InGa2AlP3Sb (Pm)

This crystal was built from In3AlP3Sb (R3m; itself made from InP by substitution) by replacing 66.7% of the In by Ga in an ordered pattern.

We optimised the atoms and lattice with plane-wave PBEsol in VASP, keeping the symmetry. For comparison we relaxed it with the machine-learned potential MACE-MPA-0+D3(BJ).

Computing times, on virtual CPUs of a shared Intel Xeon server
Method | k-points | One run
PBEsol (VASP) | 6×3×2 | 3.9 min on 2 CPUs
MACE-MPA-0+D3(BJ) | n/a | under 1 s on 1 CPU
One run is the wall time to compute the 16-atom cell from scratch, at fixed geometry with those k-points, plus any analysis of its bands, orbitals and charges, which differs between methods.

The formation energy's elemental references include orthorhombic P.

The crystal is monoclinic (Pm). Its primitive cell in POSCAR format:
InGa2AlP3Sb
1.0
2.0173 3.4941 0
-6.0532 3.4948 -0.0095
-2.002 1.1558 13.2842
Al P Ga In Sb
2 6 4 2 2
Direct
0.5 0.4989 0.0029
0 0.0024 0.0018
0.5 0.5574 0.8247
0 0.0604 0.8227
0 0.5477 0.3095
0.5 0.0849 0.291
0.5 0.8167 0.0508
0 0.3171 0.0587
0.5 0.2432 0.7722
0 0.7407 0.7732
0 0.4988 0.4866
0 0.2575 0.2383
0.5 0.0106 0.4786
0.5 0.7489 0.2423
0.5 0.3186 0.5735
0 0.7962 0.5732

Property | Method and value
Formation energy (eV/atom) | PBEsol gives −0.249, MACE-MPA-0+D3(BJ) gives −0.255
Volume per atom (Å³) | PBEsol gives 23.42, MACE-MPA-0+D3(BJ) gives 23.35
Bulk modulus (GPa) | MACE-MPA-0+D3(BJ) gives 72

It has no band gap in PBEsol. SCAN in the program VASP has no result, as its relaxation didn't settle in 14 steps. The tight-binding model GFN1-xTB has no result, as it failed a test of convergence.

At 0 K, MACE-MPA-0+D3(BJ) finds no imaginary vibration in a supercell of 64 atoms. Its PBEsol energy of mixing from In3AlP3Sb and Ga3AlP3Sb in the R3m structure is +20 meV/atom.